Relaxed structures: Mo3Al

Biaxial strain was applied to Mo3Al in the (001) plane. Positive strain is tensile. The atoms and the rest of the lattice relaxed, so that the only stress is the imposed one.

Mo3Al (Pm-3n), -2.4% biaxial strain in the (001) plane, relaxed in r2SCAN (VASP):
{"group": "P4_2/mmc", "cell": {"a": 4.831, "c": 5.019}, "sites": [["Al", "2c", 0, 0.5, 0], ["Mo", "2e", 0, 0, 0.25], ["Mo", "4k", 0.2494, 0.5, 0.5]]}

Mo3Al (Pm-3n), -2.4% biaxial strain in the (001) plane, relaxed in PBEsol (GPAW):
{"group": "P4_2/mmc", "cell": {"a": 4.803, "c": 4.99}, "sites": [["Al", "2c", 0, 0.5, 0], ["Mo", "2e", 0, 0, 0.25], ["Mo", "4k", 0.2494, 0.5, 0.5]]}

Mo3Al (Pm-3n), -1.2% biaxial strain in the (001) plane, relaxed in r2SCAN (VASP):
{"group": "P4_2/mmc", "cell": {"a": 4.891, "c": 4.984}, "sites": [["Al", "2c", 0, 0.5, 0], ["Mo", "2e", 0, 0, 0.25], ["Mo", "4k", 0.2497, 0.5, 0.5]]}

Mo3Al (Pm-3n), -1.2% biaxial strain in the (001) plane, relaxed in PBEsol (GPAW):
{"group": "P4_2/mmc", "cell": {"a": 4.863, "c": 4.955}, "sites": [["Al", "2c", 0, 0.5, 0], ["Mo", "2e", 0, 0, 0.25], ["Mo", "4k", 0.2496, 0.5, 0.5]]}

Mo3Al (Pm-3n), +1.2% biaxial strain in the (001) plane, relaxed in r2SCAN (VASP):
{"group": "P4_2/mmc", "cell": {"a": 5.01, "c": 4.918}, "sites": [["Al", "2c", 0, 0.5, 0], ["Mo", "2e", 0, 0, 0.25], ["Mo", "4k", 0.2504, 0.5, 0.5]]}

Mo3Al (Pm-3n), +1.2% biaxial strain in the (001) plane, relaxed in PBEsol (GPAW):
{"group": "P4_2/mmc", "cell": {"a": 4.981, "c": 4.89}, "sites": [["Al", "2c", 0, 0.5, 0], ["Mo", "2e", 0, 0, 0.25], ["Mo", "4k", 0.2505, 0.5, 0.5]]}

Mo3Al (Pm-3n), +2.4% biaxial strain in the (001) plane, relaxed in r2SCAN (VASP):
{"group": "P4_2/mmc", "cell": {"a": 5.069, "c": 4.887}, "sites": [["Al", "2c", 0, 0.5, 0], ["Mo", "2e", 0, 0, 0.25], ["Mo", "4k", 0.251, 0.5, 0.5]]}

Mo3Al (Pm-3n), +2.4% biaxial strain in the (001) plane, relaxed in PBEsol (GPAW):
{"group": "P4_2/mmc", "cell": {"a": 5.04, "c": 4.86}, "sites": [["Al", "2c", 0, 0.5, 0], ["Mo", "2e", 0, 0, 0.25], ["Mo", "4k", 0.251, 0.5, 0.5]]}

Mo3Al (Pm-3n), +2.4% biaxial strain in the (001) plane, other dimensions held, relaxed in r2SCAN (VASP):
{"group": "P4_2/mmc", "cell": {"a": 5.069, "c": 4.95}, "sites": [["Al", "2c", 0, 0.5, 0], ["Mo", "2e", 0, 0, 0.25], ["Mo", "4k", 0.2507, 0.5, 0.5]]}

Mo3Al (Pm-3n), +2.4% biaxial strain in the (001) plane, other dimensions held, relaxed in PBEsol (GPAW):
{"group": "P4_2/mmc", "cell": {"a": 5.04, "c": 4.922}, "sites": [["Al", "2c", 0, 0.5, 0], ["Mo", "2e", 0, 0, 0.25], ["Mo", "4k", 0.2507, 0.5, 0.5]]}
